Relaxed structures: Cd3S2Te

In Cd3S2Te, one S atom in 12 (site 4 of 4) was replaced by Cl or Se. All runs used one cell of 36 atoms, in which the atoms and the lattice relaxed.

Cd3S2Te (Cm), relaxed in r2SCAN:
{"group": "Cm", "cell": {"a": 15.97, "b": 4.326, "c": 10.219, "beta": 105.45}, "sites": [["Cd", "2a", 0.0548, 0, 0.579], ["Cd", "2a", 0.1276, 0, 0.2259], ["Cd", "2a", 0.2297, 0.5, 0.9568], ["Cd", "2a", 0.2762, 0.5, 0.561], ["Cd", "2a", 0.382, 0, 0.2952], ["Cd", "2a", 0.4301, 0, 0.8781], ["S", "2a", 0.1886, 0, 0.4845], ["S", "2a", 0.2441, 0, 0.0987], ["S", "2a", 0.3417, 0.5, 0.8175], ["S", "2a", 0.3962, 0.5, 0.4335], ["Te", "2a", 0.0139, 0.5, 0.1586], ["Te", "2a", 0.0691, 0.5, 0.7572]]}

Cd3S2Te (Cm), relaxed in r2SCAN+D3(BJ)-ATM:
{"group": "Cm", "cell": {"a": 15.905, "b": 4.308, "c": 10.173, "beta": 105.49}, "sites": [["Cd", "2a", 0.0548, 0, 0.5785], ["Cd", "2a", 0.1277, 0, 0.2256], ["Cd", "2a", 0.2296, 0.5, 0.9567], ["Cd", "2a", 0.2761, 0.5, 0.5613], ["Cd", "2a", 0.382, 0, 0.2955], ["Cd", "2a", 0.4302, 0, 0.8781], ["S", "2a", 0.1888, 0, 0.4845], ["S", "2a", 0.2442, 0, 0.0984], ["S", "2a", 0.3417, 0.5, 0.8178], ["S", "2a", 0.396, 0.5, 0.4336], ["Te", "2a", 0.0139, 0.5, 0.1589], ["Te", "2a", 0.069, 0.5, 0.7571]]}

Cd3S2Te (Cm), relaxed in HISS+SOC:
{"group": "Cm", "cell": {"a": 15.901, "b": 4.3, "c": 10.182, "beta": 105.4}, "sites": [["Cd", "2a", 0.0548, 0, 0.5801], ["Cd", "2a", 0.1272, 0, 0.2262], ["Cd", "2a", 0.2301, 0.5, 0.957], ["Cd", "2a", 0.2762, 0.5, 0.5604], ["Cd", "2a", 0.3822, 0, 0.2948], ["Cd", "2a", 0.4301, 0, 0.8777], ["S", "2a", 0.1881, 0, 0.4842], ["S", "2a", 0.244, 0, 0.0994], ["S", "2a", 0.3415, 0.5, 0.8169], ["S", "2a", 0.3966, 0.5, 0.4336], ["Te", "2a", 0.0137, 0.5, 0.1577], ["Te", "2a", 0.0694, 0.5, 0.758]]}

Cl substituting for S (site 4 of 4) in Cd3S2Te (Cm), 1 in 12, relaxed in r2SCAN:
36
Lattice="-2.7407 0 9.8862 8.0544 -6.537 -0.0199 8.0544 6.537 -0.0199" pbc="T T T"
S 11.693 -2.176 0.948
S 11.693 2.176 0.948
S 3.655 0 0.968
Te 7.86 -4.378 1.537
Te 7.831 0 1.538
Te 7.86 4.378 1.537
Cd 9.468 -2.17 2.193
Cd 1.461 0 2.241
Cd 9.468 2.17 2.193
Cd 5.372 -4.162 2.793
Cd 5.372 4.162 2.793
Cd 5.342 0 2.898
Cl 13.249 0 4.23
S 5.212 -2.152 4.301
S 5.212 2.152 4.301
S 9.77 -2.199 4.747
S 9.77 2.199 4.747
S 1.77 0 4.781
Cd 2.937 -2.186 5.549
Cd 2.937 2.186 5.549
Cd 10.729 0 5.588
Cd 7.376 -2.165 5.705
Cd 7.376 2.165 5.705
Cd -0.51 0 5.874
Te 7.061 -4.333 7.463
Te 7.102 0 7.477
Te 7.061 4.333 7.463
S 11.325 0 8.046
S 3.248 -2.172 8.081
S 3.248 2.172 8.081
Cd 4.516 0 8.646
Cd 4.489 -4.345 8.652
Cd 4.489 4.345 8.652
Cd 1.063 -2.174 9.449
Cd 9.151 0 9.439
Cd 1.063 2.174 9.449

Cl substituting for S (site 4 of 4) in Cd3S2Te (Cm), 1 in 12, relaxed in PBEsol:
36
Lattice="-2.7151 0 9.7984 7.9757 -6.4635 -0.0207 7.9757 6.4635 -0.0207" pbc="T T T"
S 11.583 -2.15 0.94
S 11.583 2.15 0.94
S 3.625 0 0.962
Te 7.782 -4.33 1.512
Te 7.75 0 1.516
Te 7.782 4.33 1.512
Cd 9.375 -2.146 2.164
Cd 1.448 0 2.216
Cd 9.375 2.146 2.164
Cd 5.325 -4.12 2.775
Cd 5.325 4.12 2.775
Cd 5.295 0 2.876
Cl 13.127 0 4.198
S 5.161 -2.127 4.272
S 5.161 2.127 4.272
S 9.668 -2.177 4.694
S 1.743 0 4.732
S 9.668 2.177 4.694
Cd 2.902 -2.16 5.497
Cd 10.617 0 5.532
Cd 2.902 2.16 5.497
Cd 7.306 -2.139 5.657
Cd 7.306 2.139 5.657
Cd -0.513 0 5.825
Te 6.994 -4.28 7.406
Te 7.032 0 7.417
Te 6.994 4.28 7.406
S 3.211 -2.147 8.005
S 11.212 0 7.968
S 3.211 2.147 8.005
Cd 4.445 -4.295 8.57
Cd 4.472 0 8.566
Cd 4.445 4.295 8.57
Cd 1.053 -2.15 9.37
Cd 9.064 0 9.354
Cd 1.053 2.15 9.37

Cl substituting for S (site 4 of 4) in Cd3S2Te (Cm), 1 in 12, relaxed in r2SCAN+D3(BJ)-ATM:
36
Lattice="-2.7325 0 9.8355 8.0195 -6.5091 -0.0228 8.0195 6.5091 -0.0228" pbc="T T T"
S 11.644 -2.166 0.936
S 11.644 2.166 0.936
S 3.643 0 0.957
Te 7.823 -4.362 1.53
Te 7.793 0 1.531
Te 7.823 4.362 1.53
Cd 9.427 -2.162 2.172
Cd 1.459 0 2.225
Cd 9.427 2.162 2.172
Cd 5.345 -4.149 2.787
Cd 5.345 4.149 2.787
Cd 5.315 0 2.886
Cl 13.183 0 4.206
S 5.185 -2.142 4.282
S 5.185 2.142 4.282
S 9.731 -2.191 4.716
S 9.731 2.191 4.716
S 1.761 0 4.755
Cd 2.92 -2.175 5.522
Cd 2.92 2.175 5.522
Cd 10.686 0 5.552
Cd 7.348 -2.154 5.667
Cd 7.348 2.154 5.667
Cd -0.519 0 5.829
Te 7.025 -4.315 7.418
Te 7.068 0 7.435
Te 7.025 4.315 7.418
S 3.229 -2.162 8.042
S 11.276 0 8
S 3.229 2.162 8.042
Cd 4.467 -4.325 8.606
Cd 4.495 0 8.599
Cd 4.467 4.325 8.606
Cd 1.05 -2.166 9.399
Cd 9.11 0 9.384
Cd 1.05 2.166 9.399

Cl substituting for S (site 4 of 4) in Cd3S2Te (Cm), 1 in 12, relaxed in HSE06:
36
Lattice="-2.7449 0 9.917 8.0739 -6.5351 -0.018 8.0739 6.5351 -0.018" pbc="T T T"
S 11.718 -2.176 0.962
S 3.661 0 0.979
S 11.718 2.176 0.962
Te 7.887 -4.374 1.531
Te 7.854 0 1.536
Te 7.887 4.374 1.531
Cd 9.489 -2.167 2.209
Cd 9.489 2.167 2.209
Cd 1.459 0 2.251
Cd 5.399 -4.156 2.786
Cd 5.399 4.156 2.786
Cd 5.365 0 2.899
Cl 13.289 0 4.246
S 5.229 -2.156 4.309
S 5.229 2.156 4.309
S 9.778 -2.195 4.767
S 1.773 0 4.794
S 9.778 2.195 4.767
Cd 2.951 -2.189 5.562
Cd 10.732 0 5.621
Cd 2.951 2.189 5.562
Cd 7.381 -2.168 5.735
Cd 7.381 2.168 5.735
Cd -0.49 0 5.918
Te 7.084 -4.332 7.499
Te 7.12 0 7.505
Te 7.084 4.332 7.499
S 3.257 -2.174 8.101
S 11.344 0 8.075
S 3.257 2.174 8.101
Cd 4.507 -4.346 8.677
Cd 4.531 0 8.674
Cd 4.507 4.346 8.677
Cd 1.074 -2.172 9.479
Cd 9.168 0 9.473
Cd 1.074 2.172 9.479

Se substituting for S (site 4 of 4) in Cd3S2Te (Cm), 1 in 12, relaxed in r2SCAN:
36
Lattice="-2.7153 0 9.8821 8.0048 -6.5021 -0.0129 8.0048 6.5021 -0.0129" pbc="T T T"
S 11.635 -2.178 0.946
S 11.635 2.178 0.946
S 3.64 0 0.967
Te 7.817 -4.328 1.536
Te 7.817 4.328 1.536
Te 7.8 0 1.551
Cd 9.438 -2.162 2.222
Cd 1.427 0 2.231
Cd 9.438 2.162 2.222
Cd 5.332 -4.272 2.859
Cd 5.316 0 2.899
Cd 5.332 4.272 2.859
S 5.165 -2.152 4.273
Se 13.164 0 4.269
S 5.165 2.152 4.273
S 9.681 -2.179 4.775
S 1.74 0 4.776
S 9.681 2.179 4.775
Cd 2.905 -2.178 5.538
Cd 2.905 2.178 5.538
Cd 10.813 0 5.566
Cd 7.291 -2.175 5.717
Cd 7.291 2.175 5.717
Cd -0.619 0 5.761
Te 7.057 -4.333 7.481
Te 7.058 0 7.47
Te 7.057 4.333 7.481
S 3.254 -2.167 8.068
S 11.239 0 8.079
S 3.254 2.167 8.068
Cd 4.5 -4.338 8.659
Cd 4.508 0 8.664
Cd 4.5 4.338 8.659
Cd 1.083 -2.163 9.445
Cd 1.083 2.163 9.445
Cd 9.075 0 9.453

Se substituting for S (site 4 of 4) in Cd3S2Te (Cm), 1 in 12, relaxed in PBEsol:
36
Lattice="-2.6908 0 9.7969 7.9287 -6.431 -0.0139 7.9287 6.431 -0.0139" pbc="T T T"
S 11.527 -2.154 0.94
S 11.527 2.154 0.94
S 3.608 0 0.961
Te 7.739 -4.281 1.513
Te 7.722 0 1.527
Te 7.739 4.281 1.513
Cd 9.347 -2.138 2.198
Cd 1.414 0 2.208
Cd 9.347 2.138 2.198
Cd 5.286 -4.224 2.836
Cd 5.286 4.224 2.836
Cd 5.271 0 2.875
S 5.117 -2.128 4.241
Se 13.041 0 4.24
S 5.117 2.128 4.241
S 9.583 -2.155 4.726
S 1.721 0 4.729
S 9.583 2.155 4.726
Cd 2.875 -2.155 5.488
Cd 10.705 0 5.515
Cd 2.875 2.155 5.488
Cd 7.222 -2.152 5.67
Cd -0.607 0 5.717
Cd 7.222 2.152 5.67
Te 6.991 -4.286 7.422
Te 6.993 0 7.411
Te 6.991 4.286 7.422
S 3.218 -2.143 7.995
S 11.128 0 8.005
S 3.218 2.143 7.995
Cd 4.455 -4.291 8.579
Cd 4.463 0 8.583
Cd 4.455 4.291 8.579
Cd 1.072 -2.14 9.367
Cd 8.989 0 9.375
Cd 1.072 2.14 9.367

Se substituting for S (site 4 of 4) in Cd3S2Te (Cm), 1 in 12, relaxed in r2SCAN+D3(BJ)-ATM:
36
Lattice="-2.7072 0 9.8358 7.9714 -6.4747 -0.0155 7.9714 6.4747 -0.0155" pbc="T T T"
S 11.589 -2.169 0.935
S 11.589 2.169 0.935
S 3.627 0 0.959
Te 7.783 -4.31 1.528
Te 7.765 0 1.544
Te 7.783 4.31 1.528
Cd 9.401 -2.152 2.206
Cd 1.425 0 2.217
Cd 9.401 2.152 2.206
Cd 5.309 -4.254 2.846
Cd 5.309 4.254 2.846
Cd 5.292 0 2.887
Se 13.102 0 4.247
S 5.138 -2.143 4.252
S 5.138 2.143 4.252
S 9.641 -2.17 4.749
S 9.641 2.17 4.749
S 1.734 0 4.753
Cd 2.889 -2.169 5.514
Cd 10.762 0 5.539
Cd 2.889 2.169 5.514
Cd 7.26 -2.166 5.682
Cd -0.616 0 5.728
Cd 7.26 2.166 5.682
Te 7.024 -4.315 7.441
Te 7.025 0 7.431
Te 7.024 4.315 7.441
S 3.238 -2.158 8.031
S 11.19 0 8.04
S 3.238 2.158 8.031
Cd 4.479 -4.32 8.616
Cd 4.487 0 8.622
Cd 4.479 4.32 8.616
Cd 1.074 -2.154 9.399
Cd 9.032 0 9.405
Cd 1.074 2.154 9.399

Se substituting for S (site 4 of 4) in Cd3S2Te (Cm), 1 in 12, relaxed in HSE06:
36
Lattice="-2.7121 0 9.9046 8.0142 -6.5015 -0.0078 8.0142 6.5015 -0.0078" pbc="T T T"
S 11.645 -2.178 0.963
S 3.64 0 0.979
S 11.645 2.178 0.963
Te 7.825 -4.328 1.536
Te 7.809 0 1.549
Te 7.825 4.328 1.536
Cd 9.441 -2.162 2.236
Cd 1.422 0 2.239
Cd 9.441 2.162 2.236
Cd 5.343 -4.271 2.864
Cd 5.329 0 2.904
Cd 5.343 4.271 2.864
S 5.183 -2.151 4.286
Se 13.193 0 4.289
S 5.183 2.151 4.286
S 9.689 -2.178 4.79
S 1.736 0 4.787
S 9.689 2.178 4.79
Cd 2.914 -2.177 5.547
Cd 2.914 2.177 5.547
Cd 10.835 0 5.58
Cd 7.301 -2.174 5.749
Cd 7.301 2.174 5.749
Cd -0.618 0 5.791
Te 7.074 -4.332 7.512
Te 7.074 0 7.501
Te 7.074 4.332 7.512
S 3.263 -2.167 8.083
S 11.258 0 8.099
S 3.263 2.167 8.083
Cd 4.513 -4.338 8.681
Cd 4.52 0 8.686
Cd 4.513 4.338 8.681
Cd 1.093 -2.164 9.47
Cd 9.097 0 9.483
Cd 1.093 2.164 9.47

Se substituting for S (site 4 of 4) in Cd3S2Te (Cm), 1 in 12, relaxed in HISS+SOC:
36
Lattice="-2.7003 0 9.8455 7.9701 -6.4634 -0.0102 7.9701 6.4634 -0.0102" pbc="T T T"
S 11.581 -2.165 0.954
S 3.62 0 0.972
S 11.581 2.165 0.954
Te 7.781 -4.303 1.525
Te 7.765 0 1.539
Te 7.781 4.303 1.525
Cd 9.391 -2.149 2.22
Cd 1.416 0 2.227
Cd 9.391 2.149 2.22
Cd 5.313 -4.246 2.846
Cd 5.313 4.246 2.846
Cd 5.298 0 2.885
S 5.151 -2.139 4.259
Se 13.117 0 4.258
S 5.151 2.139 4.259
S 9.634 -2.166 4.759
S 1.725 0 4.759
S 9.634 2.166 4.759
Cd 2.897 -2.164 5.513
Cd 10.774 0 5.543
Cd 2.897 2.164 5.513
Cd 7.259 -2.161 5.709
Cd 7.259 2.161 5.709
Cd -0.617 0 5.753
Te 7.032 -4.306 7.464
Te 7.032 0 7.454
Te 7.032 4.306 7.464
S 3.241 -2.155 8.034
S 11.193 0 8.047
S 3.241 2.155 8.034
Cd 4.485 -4.313 8.625
Cd 4.491 0 8.631
Cd 4.485 4.313 8.625
Cd 1.086 -2.151 9.414
Cd 9.045 0 9.424
Cd 1.086 2.151 9.414
